Relaxed structures: LiZrPtGa

Biaxial strain was applied to LiZrPtGa in the (001) plane. Positive strain is tensile. The atoms and the rest of the lattice relaxed, so that the only stress is the imposed one.

LiZrPtGa (F-43m), relaxed in optB88-vdW (VASP):
{"group": "F-43m", "cell": {"a": 6.339}, "sites": [["Ga", "4c", 0.25, 0.25, 0.25], ["Li", "4a", 0, 0, 0], ["Pt", "4b", 0, 0, 0.5], ["Zr", "4d", 0.25, 0.25, 0.75]]}

LiZrPtGa (F-43m), relaxed in SCAN+rVV10 (VASP):
{"group": "F-43m", "cell": {"a": 6.256}, "sites": [["Ga", "4c", 0.25, 0.25, 0.25], ["Li", "4a", 0, 0, 0], ["Pt", "4b", 0, 0, 0.5], ["Zr", "4d", 0.25, 0.25, 0.75]]}

LiZrPtGa (F-43m), relaxed in LAK (VASP):
{"group": "F-43m", "cell": {"a": 6.365}, "sites": [["Ga", "4d", 0.25, 0.25, 0.75], ["Li", "4a", 0, 0, 0], ["Pt", "4b", 0, 0, 0.5], ["Zr", "4c", 0.25, 0.25, 0.25]]}

LiZrPtGa (F-43m), +1.5% biaxial strain in the (001) plane, relaxed in r2SCAN (VASP):
{"group": "I-4m2", "cell": {"a": 4.527, "c": 6.2}, "sites": [["Ga", "2d", 0, 0.5, 0.75], ["Li", "2a", 0, 0, 0], ["Pt", "2b", 0, 0, 0.5], ["Zr", "2c", 0, 0.5, 0.25]]}

LiZrPtGa (F-43m), +1.5% biaxial strain in the (001) plane, relaxed in PBEsol (Quantum ESPRESSO):
{"group": "I-4m2", "cell": {"a": 4.502, "c": 6.165}, "sites": [["Ga", "2c", 0, 0.5, 0.25], ["Li", "2a", 0, 0, 0], ["Pt", "2b", 0, 0, 0.5], ["Zr", "2d", 0, 0.5, 0.75]]}

LiZrPtGa (F-43m), +1.5% biaxial strain in the (001) plane, relaxed in optB88-vdW (VASP):
{"group": "I-4m2", "cell": {"a": 4.55, "c": 6.225}, "sites": [["Ga", "2c", 0, 0.5, 0.25], ["Li", "2a", 0, 0, 0], ["Pt", "2b", 0, 0, 0.5], ["Zr", "2d", 0, 0.5, 0.75]]}

LiZrPtGa (F-43m), +1.5% biaxial strain in the (001) plane, relaxed in SCAN+rVV10 (VASP):
{"group": "I-4m2", "cell": {"a": 4.49, "c": 6.158}, "sites": [["Ga", "2c", 0, 0.5, 0.25], ["Li", "2a", 0, 0, 0], ["Pt", "2b", 0, 0, 0.5], ["Zr", "2d", 0, 0.5, 0.75]]}

LiZrPtGa (F-43m), +1.5% biaxial strain in the (001) plane, relaxed in LAK (VASP):
{"group": "I-4m2", "cell": {"a": 4.568, "c": 6.275}, "sites": [["Ga", "2c", 0, 0.5, 0.25], ["Li", "2a", 0, 0, 0], ["Pt", "2b", 0, 0, 0.5], ["Zr", "2d", 0, 0.5, 0.75]]}

LiZrPtGa (F-43m), +3% biaxial strain in the (001) plane, relaxed in r2SCAN (VASP):
{"group": "I-4m2", "cell": {"a": 4.594, "c": 6.105}, "sites": [["Ga", "2d", 0, 0.5, 0.75], ["Li", "2a", 0, 0, 0], ["Pt", "2b", 0, 0, 0.5], ["Zr", "2c", 0, 0.5, 0.25]]}

LiZrPtGa (F-43m), +3% biaxial strain in the (001) plane, relaxed in PBEsol (Quantum ESPRESSO):
{"group": "I-4m2", "cell": {"a": 4.568, "c": 6.07}, "sites": [["Ga", "2c", 0, 0.5, 0.25], ["Li", "2a", 0, 0, 0], ["Pt", "2b", 0, 0, 0.5], ["Zr", "2d", 0, 0.5, 0.75]]}

LiZrPtGa (F-43m), +3% biaxial strain in the (001) plane, relaxed in optB88-vdW (VASP):
{"group": "I-4m2", "cell": {"a": 4.617, "c": 6.123}, "sites": [["Ga", "2c", 0, 0.5, 0.25], ["Li", "2a", 0, 0, 0], ["Pt", "2b", 0, 0, 0.5], ["Zr", "2d", 0, 0.5, 0.75]]}

LiZrPtGa (F-43m), +3% biaxial strain in the (001) plane, relaxed in SCAN+rVV10 (VASP):
{"group": "I-4m2", "cell": {"a": 4.556, "c": 6.073}, "sites": [["Ga", "2c", 0, 0.5, 0.25], ["Li", "2a", 0, 0, 0], ["Pt", "2b", 0, 0, 0.5], ["Zr", "2d", 0, 0.5, 0.75]]}

LiZrPtGa (F-43m), +3% biaxial strain in the (001) plane, relaxed in LAK (VASP):
{"group": "I-4m2", "cell": {"a": 4.635, "c": 6.173}, "sites": [["Ga", "2c", 0, 0.5, 0.25], ["Li", "2a", 0, 0, 0], ["Pt", "2b", 0, 0, 0.5], ["Zr", "2d", 0, 0.5, 0.75]]}

LiZrPtGa (F-43m), +4.5% biaxial strain in the (001) plane, relaxed in r2SCAN (VASP):
{"group": "I-4m2", "cell": {"a": 4.661, "c": 6.02}, "sites": [["Ga", "2d", 0, 0.5, 0.75], ["Li", "2a", 0, 0, 0], ["Pt", "2b", 0, 0, 0.5], ["Zr", "2c", 0, 0.5, 0.25]]}

LiZrPtGa (F-43m), +4.5% biaxial strain in the (001) plane, relaxed in PBEsol (Quantum ESPRESSO):
{"group": "I-4m2", "cell": {"a": 4.635, "c": 5.983}, "sites": [["Ga", "2d", 0, 0.5, 0.75], ["Li", "2a", 0, 0, 0], ["Pt", "2b", 0, 0, 0.5], ["Zr", "2c", 0, 0.5, 0.25]]}

LiZrPtGa (F-43m), +4.5% biaxial strain in the (001) plane, relaxed in optB88-vdW (VASP):
{"group": "I-4m2", "cell": {"a": 4.684, "c": 6.033}, "sites": [["Ga", "2c", 0, 0.5, 0.25], ["Li", "2a", 0, 0, 0], ["Pt", "2b", 0, 0, 0.5], ["Zr", "2d", 0, 0.5, 0.75]]}

LiZrPtGa (F-43m), +4.5% biaxial strain in the (001) plane, relaxed in SCAN+rVV10 (VASP):
{"group": "I-4m2", "cell": {"a": 4.622, "c": 5.988}, "sites": [["Ga", "2c", 0, 0.5, 0.25], ["Li", "2a", 0, 0, 0], ["Pt", "2b", 0, 0, 0.5], ["Zr", "2d", 0, 0.5, 0.75]]}

LiZrPtGa (F-43m), +4.5% biaxial strain in the (001) plane, relaxed in LAK (VASP):
{"group": "I-4m2", "cell": {"a": 4.703, "c": 6.088}, "sites": [["Ga", "2c", 0, 0.5, 0.25], ["Li", "2a", 0, 0, 0], ["Pt", "2b", 0, 0, 0.5], ["Zr", "2d", 0, 0.5, 0.75]]}

LiZrPtGa (F-43m), +4.5% biaxial strain in the (001) plane, other dimensions held, relaxed in r2SCAN (VASP):
{"group": "I-4m2", "cell": {"a": 4.661, "c": 6.308}, "sites": [["Ga", "2d", 0, 0.5, 0.75], ["Li", "2a", 0, 0, 0], ["Pt", "2b", 0, 0, 0.5], ["Zr", "2c", 0, 0.5, 0.25]]}

LiZrPtGa (F-43m), +4.5% biaxial strain in the (001) plane, other dimensions held, relaxed in PBEsol (Quantum ESPRESSO):
{"group": "I-4m2", "cell": {"a": 4.635, "c": 6.272}, "sites": [["Ga", "2d", 0, 0.5, 0.75], ["Li", "2a", 0, 0, 0], ["Pt", "2b", 0, 0, 0.5], ["Zr", "2c", 0, 0.5, 0.25]]}

LiZrPtGa (F-43m), +4.5% biaxial strain in the (001) plane, other dimensions held, relaxed in optB88-vdW (VASP):
{"group": "I-4m2", "cell": {"a": 4.684, "c": 6.339}, "sites": [["Ga", "2c", 0, 0.5, 0.25], ["Li", "2a", 0, 0, 0], ["Pt", "2b", 0, 0, 0.5], ["Zr", "2d", 0, 0.5, 0.75]]}

LiZrPtGa (F-43m), +4.5% biaxial strain in the (001) plane, other dimensions held, relaxed in SCAN+rVV10 (VASP):
{"group": "I-4m2", "cell": {"a": 4.622, "c": 6.256}, "sites": [["Ga", "2c", 0, 0.5, 0.25], ["Li", "2a", 0, 0, 0], ["Pt", "2b", 0, 0, 0.5], ["Zr", "2d", 0, 0.5, 0.75]]}

LiZrPtGa (F-43m), +4.5% biaxial strain in the (001) plane, other dimensions held, relaxed in LAK (VASP):
{"group": "I-4m2", "cell": {"a": 4.703, "c": 6.365}, "sites": [["Ga", "2c", 0, 0.5, 0.25], ["Li", "2a", 0, 0, 0], ["Pt", "2b", 0, 0, 0.5], ["Zr", "2d", 0, 0.5, 0.75]]}
